Relaxed structures: BaZnO2

In BaZnO2, a fraction x of the Ba atoms was replaced by Pb. Every composition used one cell of 12 atoms with 3 of these sites, and the atoms and the lattice relaxed.

PbZnO2 (P3121), relaxed in PBE (VASP):
{"group": "P3_121", "cell": {"a": 5.812, "c": 6.628}, "sites": [["O", "6c", 0.0982, 0.4263, 0.9007], ["Pb", "3b", 0, 0.6513, "1/6"], ["Zn", "3a", 0, 0.5914, "2/3"]]}
